Relaxed structures: In2Ga2S3Se

Hydrostatic pressure was applied to In2Ga2S3Se. The atoms and the lattice relaxed at each pressure.

In2Ga2S3Se (P3m1), relaxed in HSE06+D3 (VASP):
{"group": "P3m1", "cell": {"a": 3.759, "c": 16.416}, "sites": [["Ga", "1a", 0, 0, 0.6774], ["Ga", "1a", 0, 0, 0.8272], ["In", "1c", "2/3", "1/3", 0.1604], ["In", "1c", "2/3", "1/3", 0.3298], ["S", "1a", 0, 0, 0.0862], ["S", "1c", "2/3", "1/3", 0.6175], ["S", "1c", "2/3", "1/3", 0.8868], ["Se", "1a", 0, 0, 0.4148]]}

In2Ga2S3Se (P3m1), relaxed in rVV10 (our DFT code):
{"group": "P3m1", "cell": {"a": 3.835, "c": 16.114}, "sites": [["Ga", "1a", 0, 0, 0.6757], ["Ga", "1a", 0, 0, 0.8301], ["In", "1c", "2/3", "1/3", 0.1567], ["In", "1c", "2/3", "1/3", 0.332], ["S", "1a", 0, 0, 0.0792], ["S", "1c", "2/3", "1/3", 0.6134], ["S", "1c", "2/3", "1/3", 0.8919], ["Se", "1a", 0, 0, 0.4209]]}

In2Ga2S3Se (P3m1), relaxed in r2SCAN+D3(BJ) (our DFT code):
{"group": "P3m1", "cell": {"a": 3.756, "c": 16.144}, "sites": [["Ga", "1a", 0, 0, 0.6772], ["Ga", "1a", 0, 0, 0.8283], ["In", "1c", "2/3", "1/3", 0.1586], ["In", "1c", "2/3", "1/3", 0.3307], ["S", "1a", 0, 0, 0.0821], ["S", "1c", "2/3", "1/3", 0.6162], ["S", "1c", "2/3", "1/3", 0.889], ["Se", "1a", 0, 0, 0.4179]]}

In2Ga2S3Se (P3m1), relaxed in PBEsol+D3(BJ) (VASP):
{"group": "P3m1", "cell": {"a": 3.7, "c": 15.579}, "sites": [["Ga", "1a", 0, 0, 0.6747], ["Ga", "1a", 0, 0, 0.8303], ["In", "1c", "2/3", "1/3", 0.1568], ["In", "1c", "2/3", "1/3", 0.3328], ["S", "1a", 0, 0, 0.0759], ["S", "1c", "2/3", "1/3", 0.6098], ["S", "1c", "2/3", "1/3", 0.8948], ["Se", "1a", 0, 0, 0.425]]}

In2Ga2S3Se (P3m1), relaxed in LDA (CP2K):
{"group": "P3m1", "cell": {"a": 3.715, "c": 15.801}, "sites": [["Ga", "1a", 0, 0, 0.6769], ["Ga", "1a", 0, 0, 0.8299], ["In", "1c", "2/3", "1/3", 0.1573], ["In", "1c", "2/3", "1/3", 0.3307], ["S", "1a", 0, 0, 0.0783], ["S", "1c", "2/3", "1/3", 0.6135], ["S", "1c", "2/3", "1/3", 0.8929], ["Se", "1a", 0, 0, 0.4206]]}

In2Ga2S3Se (P3m1), at 1.5 GPa, relaxed in HSE06+D3 (VASP):
{"group": "P3m1", "cell": {"a": 3.726, "c": 15.858}, "sites": [["Ga", "1a", 0, 0, 0.6755], ["Ga", "1a", 0, 0, 0.8296], ["In", "1c", "2/3", "1/3", 0.1577], ["In", "1c", "2/3", "1/3", 0.3318], ["S", "1a", 0, 0, 0.0802], ["S", "1c", "2/3", "1/3", 0.6131], ["S", "1c", "2/3", "1/3", 0.8916], ["Se", "1a", 0, 0, 0.4204]]}

In2Ga2S3Se (P3m1), at 1.5 GPa, relaxed in rVV10 (our DFT code):
{"group": "P3m1", "cell": {"a": 3.796, "c": 15.765}, "sites": [["Ga", "1a", 0, 0, 0.6746], ["Ga", "1a", 0, 0, 0.8312], ["In", "1c", "2/3", "1/3", 0.1555], ["In", "1c", "2/3", "1/3", 0.3332], ["S", "1a", 0, 0, 0.0757], ["S", "1c", "2/3", "1/3", 0.6105], ["S", "1c", "2/3", "1/3", 0.8947], ["Se", "1a", 0, 0, 0.4246]]}

In2Ga2S3Se (P3m1), at 1.5 GPa, relaxed in r2SCAN+D3(BJ) (our DFT code):
{"group": "P3m1", "cell": {"a": 3.723, "c": 15.734}, "sites": [["Ga", "1a", 0, 0, 0.6757], ["Ga", "1a", 0, 0, 0.8298], ["In", "1c", "2/3", "1/3", 0.157], ["In", "1c", "2/3", "1/3", 0.3322], ["S", "1a", 0, 0, 0.0779], ["S", "1c", "2/3", "1/3", 0.6128], ["S", "1c", "2/3", "1/3", 0.8923], ["Se", "1a", 0, 0, 0.4223]]}

In2Ga2S3Se (P3m1), at 1.5 GPa, relaxed in LDA (CP2K):
{"group": "P3m1", "cell": {"a": 3.683, "c": 15.451}, "sites": [["Ga", "1a", 0, 0, 0.6754], ["Ga", "1a", 0, 0, 0.8309], ["In", "1c", "2/3", "1/3", 0.1561], ["In", "1c", "2/3", "1/3", 0.3323], ["S", "1a", 0, 0, 0.0747], ["S", "1c", "2/3", "1/3", 0.6101], ["S", "1c", "2/3", "1/3", 0.8957], ["Se", "1a", 0, 0, 0.4248]]}

In2Ga2S3Se (P3m1), at 3 GPa, relaxed in HSE06+D3 (VASP):
{"group": "P3m1", "cell": {"a": 3.696, "c": 15.546}, "sites": [["Ga", "1a", 0, 0, 0.6744], ["Ga", "1a", 0, 0, 0.8307], ["In", "1c", "2/3", "1/3", 0.1565], ["In", "1c", "2/3", "1/3", 0.3329], ["S", "1a", 0, 0, 0.0769], ["S", "1c", "2/3", "1/3", 0.6104], ["S", "1c", "2/3", "1/3", 0.8943], ["Se", "1a", 0, 0, 0.4239]]}

In2Ga2S3Se (P3m1), at 3 GPa, relaxed in rVV10 (our DFT code):
{"group": "P3m1", "cell": {"a": 3.761, "c": 15.543}, "sites": [["Ga", "1a", 0, 0, 0.6741], ["Ga", "1a", 0, 0, 0.8317], ["In", "1c", "2/3", "1/3", 0.155], ["In", "1c", "2/3", "1/3", 0.3337], ["S", "1a", 0, 0, 0.0734], ["S", "1c", "2/3", "1/3", 0.6086], ["S", "1c", "2/3", "1/3", 0.8965], ["Se", "1a", 0, 0, 0.4271]]}

In2Ga2S3Se (P3m1), at 3 GPa, relaxed in LDA (CP2K):
{"group": "P3m1", "cell": {"a": 3.655, "c": 15.237}, "sites": [["Ga", "1a", 0, 0, 0.6745], ["Ga", "1a", 0, 0, 0.8314], ["In", "1c", "2/3", "1/3", 0.1556], ["In", "1c", "2/3", "1/3", 0.3331], ["S", "1a", 0, 0, 0.0725], ["S", "1c", "2/3", "1/3", 0.6079], ["S", "1c", "2/3", "1/3", 0.8975], ["Se", "1a", 0, 0, 0.4275]]}

In2Ga2S3Se (P3m1), at 4.5 GPa, relaxed in HSE06+D3 (VASP):
{"group": "P3m1", "cell": {"a": 3.668, "c": 15.334}, "sites": [["Ga", "1a", 0, 0, 0.6737], ["Ga", "1a", 0, 0, 0.8314], ["In", "1c", "2/3", "1/3", 0.1558], ["In", "1c", "2/3", "1/3", 0.3335], ["S", "1a", 0, 0, 0.0745], ["S", "1c", "2/3", "1/3", 0.6086], ["S", "1c", "2/3", "1/3", 0.8961], ["Se", "1a", 0, 0, 0.4263]]}

In2Ga2S3Se (P3m1), at 4.5 GPa, relaxed in rVV10 (our DFT code):
{"group": "P3m1", "cell": {"a": 3.73, "c": 15.38}, "sites": [["Ga", "1a", 0, 0, 0.6737], ["Ga", "1a", 0, 0, 0.8321], ["In", "1c", "2/3", "1/3", 0.1546], ["In", "1c", "2/3", "1/3", 0.334], ["S", "1a", 0, 0, 0.0716], ["S", "1c", "2/3", "1/3", 0.6072], ["S", "1c", "2/3", "1/3", 0.8978], ["Se", "1a", 0, 0, 0.4289]]}

In2Ga2S3Se (P3m1), at 4.5 GPa, relaxed in r2SCAN+D3(BJ) (our DFT code):
{"group": "P3m1", "cell": {"a": 3.667, "c": 15.308}, "sites": [["Ga", "1a", 0, 0, 0.6744], ["Ga", "1a", 0, 0, 0.8311], ["In", "1c", "2/3", "1/3", 0.1557], ["In", "1c", "2/3", "1/3", 0.3335], ["S", "1a", 0, 0, 0.0734], ["S", "1c", "2/3", "1/3", 0.6091], ["S", "1c", "2/3", "1/3", 0.8959], ["Se", "1a", 0, 0, 0.427]]}

In2Ga2S3Se (P3m1), at 4.5 GPa, relaxed in PBEsol+D3(BJ) (VASP):
{"group": "P3m1", "cell": {"a": 3.608, "c": 15.011}, "sites": [["Ga", "1a", 0, 0, 0.6733], ["Ga", "1a", 0, 0, 0.8319], ["In", "1c", "2/3", "1/3", 0.1552], ["In", "1c", "2/3", "1/3", 0.3342], ["S", "1a", 0, 0, 0.0691], ["S", "1c", "2/3", "1/3", 0.6044], ["S", "1c", "2/3", "1/3", 0.9001], ["Se", "1a", 0, 0, 0.4318]]}

In2Ga2S3Se (P3m1), at 4.5 GPa, relaxed in LDA (CP2K):
{"group": "P3m1", "cell": {"a": 3.628, "c": 15.084}, "sites": [["Ga", "1a", 0, 0, 0.674], ["Ga", "1a", 0, 0, 0.8317], ["In", "1c", "2/3", "1/3", 0.1553], ["In", "1c", "2/3", "1/3", 0.3336], ["S", "1a", 0, 0, 0.0708], ["S", "1c", "2/3", "1/3", 0.6063], ["S", "1c", "2/3", "1/3", 0.8988], ["Se", "1a", 0, 0, 0.4294]]}
